Computed properties of RbK2B2Ta3O12 (Amm2)

RbK2B2Ta3O12 was built from K3B2Ta3O12 (P-62m) by replacing 33.3% of the K by Rb in an ordered pattern.

We optimised the atoms and lattice with plane-wave PBEsol in GPAW, keeping the symmetry. We then ran the hybrid HSEsol (VASP) on the result. For comparison we relaxed it with the machine-learned potential SevenNet-l3i5+D3(BJ).

Computing times, on virtual CPUs of a shared server
Method | k-points | One run
PBEsol (GPAW) | 3×3×6 | 3.4 min on 8 CPUs
mBJ (VASP) | 3×3×6 | not given
HSEsol (VASP) | 2×2×3 | not given
SevenNet-l3i5+D3(BJ) | n/a | 1 s on 1 CPU
One run is the wall time to compute the 20-atom cell from scratch, at fixed geometry with those k-points, plus any analysis of its bands, orbitals and charges, which differs between methods.

The HSEsol k-mesh misses a band edge, which was reached by a step of 0.13 eV along the PBEsol bands.

Property | Method and value
Band gap (eV) | PBEsol gives 2.65, HSEsol gives 4.05
Formation energy (eV/atom) | PBEsol gives −2.671, SevenNet-l3i5+D3(BJ) gives −2.680
Volume per atom (Å³) | PBEsol gives 13.23, SevenNet-l3i5+D3(BJ) gives 13.40
Bulk modulus (GPa) | SevenNet-l3i5+D3(BJ) gives 155

In PBEsol the gap is indirect; the valence edge is mainly O p; the conduction edge is mainly Ta d.

At 0 K, SevenNet-l3i5+D3(BJ) finds no imaginary vibration in a supercell of 40 atoms.

The crystal is orthorhombic (Amm2). Its primitive cell in POSCAR format:
RbK2B2Ta3O12
1.0
8.848 0 0
-4.424 7.6363 0
0 0 3.9172
B O Rb K Ta
2 12 1 2 3
Direct
0.3339 0.6676 0
0.6663 0.3324 0
0.811 0.4968 0
0.4989 0.8113 0
0.1895 0.6872 0
0.3142 0.5032 0
0.5022 0.3128 0
0.6877 0.1887 0
0.7392 0 0.5
0.2649 0.2656 0.5
0.9993 0.7344 0.5
0.1738 0 0
0.8196 0.8191 0
0.0005 0.1809 0
0.4033 0 0.5
0.5963 0.5965 0.5
0.9997 0.4035 0.5
0.7548 0 0
0.2463 0.2477 0
0.9986 0.7523 0